Relaxed structures: MnNi2Sb

Films of MnNi2Sb with (110) faces were cut to different thicknesses. Each has the bulk's composition, and bare surfaces. The in-plane lattice was held at the bulk's, and all atoms relaxed.

MnNi2Sb (Fm-3m), spin-polarized, relaxed in RPBE (SIESTA):
{"group": "Fm-3m", "cell": {"a": 6.163}, "sites": [["Mn", "4a", 0, 0, 0], ["Ni", "8c", 0.25, 0.25, 0.25], ["Sb", "4b", 0, 0, 0.5]]}

The (110) surface of MnNi2Sb (Fm-3m), 4.2 Å film, spin-polarized, relaxed in PBEsol (GPAW):
8
Lattice="4.2178 0 0 0 5.9649 0 0 0 15.1103" pbc="T T F"
Sb 2.109 0 6.275
Mn 2.109 2.982 6.457
Ni 0 1.52 6.72
Ni 0 4.445 6.72
Ni 2.109 1.463 8.39
Ni 2.109 4.502 8.39
Mn 0 0 8.653
Sb 0 2.982 8.835

The (110) surface of MnNi2Sb (Fm-3m), 4.2 Å film, spin-polarized, relaxed in RPBE (SIESTA):
8
Lattice="4.3576 0 0 0 6.1625 0 0 0 15.1103" pbc="T T F"
Sb 2.179 0 6.175
Mn 2.179 3.081 6.422
Ni 0 1.558 6.744
Ni 0 4.604 6.744
Ni 2.179 1.523 8.367
Ni 2.179 4.64 8.367
Mn 0 0 8.688
Sb 0 3.081 8.935

The (110) surface of MnNi2Sb (Fm-3m), 6.3 Å film, spin-polarized, relaxed in PBEsol (GPAW):
12
Lattice="4.2178 0 0 0 5.9649 0 0 0 17.2206" pbc="T T F"
Sb 2.109 0 6.308
Mn 2.109 2.982 6.546
Ni 0 1.489 6.634
Ni 0 4.476 6.634
Mn 0 0 8.61
Ni 2.109 1.354 8.61
Sb 0 2.982 8.61
Ni 2.109 4.611 8.61
Ni 0 1.489 10.587
Ni 0 4.476 10.587
Mn 2.109 2.982 10.674
Sb 2.109 0 10.913

The (110) surface of MnNi2Sb (Fm-3m), 6.3 Å film, spin-polarized, relaxed in RPBE (SIESTA):
12
Lattice="4.3576 0 0 0 6.1625 0 0 0 17.2206" pbc="T T F"
Sb 2.179 0 6.16
Mn 2.179 3.081 6.509
Ni 0 1.507 6.61
Ni 0 4.655 6.61
Mn 0 0 8.61
Ni 2.179 1.397 8.61
Sb 0 3.081 8.61
Ni 2.179 4.765 8.61
Ni 0 1.507 10.611
Ni 0 4.655 10.611
Mn 2.179 3.081 10.711
Sb 2.179 0 11.061

The (110) surface of MnNi2Sb (Fm-3m), 8.4 Å film, spin-polarized, relaxed in PBEsol (GPAW):
16
Lattice="4.2178 0 0 0 5.9649 0 0 0 19.3309" pbc="T T F"
Sb 2.109 0 6.071
Mn 2.109 2.982 6.531
Ni 0 1.318 6.815
Ni 0 4.647 6.815
Ni 2.109 1.311 8.412
Ni 2.109 4.654 8.412
Sb 0 2.982 8.644
Mn 0 0 8.888
Mn 2.109 2.982 10.443
Sb 2.109 0 10.687
Ni 0 1.671 10.919
Ni 0 4.294 10.919
Ni 2.109 1.664 12.516
Ni 2.109 4.301 12.516
Mn 0 0 12.8
Sb 0 2.982 13.26

The (110) surface of MnNi2Sb (Fm-3m), 8.4 Å film, spin-polarized, relaxed in RPBE (SIESTA):
16
Lattice="4.3576 0 0 0 6.1625 0 0 0 19.3309" pbc="T T F"
Sb 2.179 0 5.967
Mn 2.179 3.081 6.47
Ni 0 1.35 6.742
Ni 0 4.813 6.742
Ni 2.179 1.368 8.406
Ni 2.179 4.795 8.406
Sb 0 3.081 8.598
Mn 0 0 8.838
Mn 2.179 3.081 10.493
Sb 2.179 0 10.733
Ni 0 1.714 10.925
Ni 0 4.449 10.925
Ni 2.179 1.731 12.589
Ni 2.179 4.431 12.589
Mn 0 0 12.861
Sb 0 3.081 13.364
